Relaxed structures: Tl3SbS3

One point defect at a time was put into Tl3SbS3: Sb-on-S antisite; S-on-Sb antisite; S interstitial. The perfect cell has 28 atoms. Its lattice was held, and the atoms relaxed.

A neutral Sb-on-S antisite in Tl3SbS3 (R3m), 28-atom cell, spin-polarized, relaxed in PBEsol (VASP):
28
Lattice="-4.6872 8.1184 0 4.6872 8.1184 0 -4.6872 -2.7061 -9.8236" pbc="T T T"
Sb -9.321 5.443 -9.802
Tl -2.911 1.646 -9.177
Tl -4.718 4.774 -9.177
Tl -6.463 1.681 -9.042
S -2.821 7.069 -8.595
S -4.663 10.259 -8.595
S -6.558 7.038 -8.473
Sb -4.655 8.137 -7.354
Tl -1.951 4.286 -7.129
Tl -0.108 7.381 -6.546
Tl -3.037 12.453 -6.546
S -2.968 1.525 -6.177
S -4.851 4.786 -6.177
S -1.988 9.677 -6.074
Sb -0.06 10.79 -4.932
Tl -6.457 7.097 -4.361
Sb -1.959 4.281 -4.006
Tl -2.859 7.278 -4.028
Tl -4.501 10.122 -4.028
S 0.046 7.64 -3.522
S -2.735 12.456 -3.522
Sb 0.078 5.458 -2.365
Tl 1.822 9.796 -1.78
Tl 0.02 12.917 -1.78
Tl -1.698 9.844 -1.625
S 2.963 7.123 -1.331
S 0.083 2.218 -1.103
S -2.725 7.081 -1.103

A neutral S-on-Sb antisite in Tl3SbS3 (R3m), 28-atom cell, relaxed in PBEsol (VASP):
{"group": "R3m", "cell": {"a": 9.374, "c": 29.471}, "sites": [["S", "3a", 0, 0, 0.7653], ["S", "9b", 0.2002, 0.4004, 0.2051], ["S", "9b", 0.2006, 0.4013, 0.9565], ["S", "9b", 0.2009, 0.4019, 0.7064], ["S", "9b", 0.2101, 0.4203, 0.4562], ["Sb", "3a", 0, 0, 0.2494], ["Sb", "3a", 0, 0, 0.4982], ["Sb", "3a", 0, 0, 0.9991], ["Tl", "9b", 0.205, 0.41, 0.0582], ["Tl", "9b", 0.205, 0.4101, 0.5611], ["Tl", "9b", 0.2065, 0.413, 0.3103], ["Tl", "9b", 0.2083, 0.4166, 0.809]]}

A neutral S interstitial in Tl3SbS3 (R3m), 28-atom cell, relaxed in PBEsol (VASP):
29
Lattice="-4.6872 8.1184 0 4.6872 8.1184 0 -4.6872 -2.7061 -9.8236" pbc="T T T"
Sb -0.078 5.471 -9.755
Tl -4.687 4.848 -9.309
Tl -3.044 1.637 -9.145
Tl -6.592 1.703 -8.848
S -6.64 7.068 -8.658
S -2.883 7.095 -8.401
S -4.78 10.254 -8.433
Sb -4.87 8.089 -7.301
Tl -2.779 12.564 -6.98
Tl -1.684 4.296 -6.681
Tl -0.054 7.465 -6.582
S -4.52 4.774 -6.416
S -2.871 1.581 -6.141
S -1.901 9.733 -5.907
Sb -4.667 2.804 -4.931
Tl -4.719 10.341 -4.407
Tl -3.138 6.973 -4.334
S -1.945 13.129 -4.25
Tl -1.908 -0.349 -3.736
S -2.114 4.291 -3.586
S -0.093 7.419 -3.595
S -3.107 12.265 -2.796
Sb -0.52 5.5 -2.179
Tl -1.798 9.597 -1.878
Tl 1.709 9.975 -1.559
Tl -0.153 12.862 -1.619
S -0.135 2.137 -1.23
S -3.027 7.005 -1.246
S 2.689 7.019 -0.903
